Computed properties of La2RhCuC (P4/mmm)

La2RhCuC was modelled from La2RhAuC (P4/mmm) by replacing Au by Cu.

The geometry is from r2SCAN (our DFT code, 500 eV cutoff) under symmetry constraints. Values from the hybrid HSE06 (our DFT code) follow a separate relaxation.

Computing times, on virtual CPUs of a shared AMD EPYC server
Method | k-points | One run
r2SCAN (our DFT code) | 7×7×9 | 36 s on 1 CPU
r2SCAN+D3(BJ)+SOC (our DFT code) | 7×7×9 | 56 s on 1 CPU
HSE06 (our DFT code) | 6×6×7 | 55 s on 2 CPUs
HSE12+SOC (our DFT code) | 6×6×7 | 2.3 min on 8 CPUs
One run is the wall time to compute the 5-atom cell from scratch, at fixed geometry with those k-points, plus any analysis of its bands, orbitals and charges, which differs between methods.

The formation energy's elemental references include diamond-cubic C. The plasma energy is the unscreened one, from the bands' slopes on the Fermi surface, which was sampled on a fine grid of its own, and not on the k-mesh. It is not the plasmon's energy, which is shifted by transitions between bands. Among metals that have been measured, Drude fits to optical data mostly come within 10% of such values for simple and noble metals. They are up to about 40% lower for transition metals and their compounds, and lower still for strongly correlated ones. The mean over directions is a root mean square. The product ρλ of resistivity and mean free path follows from the Fermi surface alone, which was sampled on a fine grid of its own, and not on the k-mesh. It assumes one mean free path λ for all electrons, and gives neither ρ nor λ by itself. The smaller it is, the less resistivity a thin film's or wire's surfaces add. As a guide to real films it is rough: among metals that have been measured, fits to resistivity against thickness match it for some, and are larger for most, at times tenfold. The mean over directions is a harmonic one. HSE06 tends to make a metal's bands too wide and its moments too large, so a GGA is often nearer to measurement.

The crystal is tetragonal (P4/mmm). Its primitive cell in extended XYZ format, in Å:
5
Lattice="5.314 0 0 0 5.314 0 0 0 3.8533" pbc="T T T"
C 0 0 1.927
Rh 0 0 0
La 0 2.657 1.927
La 2.657 0 1.927
Cu 2.657 2.657 0

Formation energy (eV/atom): r2SCAN gives −0.351, HSE06 gives −0.393
Volume per atom (Å³): r2SCAN gives 21.76, HSE06 gives 21.71
Drude plasma energy (mean over directions), in eV: r2SCAN gives 3.89
Resistivity times mean free path, ρλ (mean over directions), in 10⁻¹⁶ Ω m²: r2SCAN gives 19.4

It has no band gap in r2SCAN. It has none in HSE06 or HSE12+SOC either. Local-orbital PBEsol in the program SIESTA disagrees on the formation energy, giving −0.199 eV/atom. VdW-DF2 in the program VASP disagrees on the volume per atom, giving 23.51 Å³. LDA in the program GPAW has no result, as it didn't converge within the allowed steps.

At 0 K, PBEsol in our DFT code finds an imaginary vibration in a supercell of 80 atoms, which may only come from too few k-points, though vdW-DF2 in the program VASP finds no imaginary vibration at the zone centre.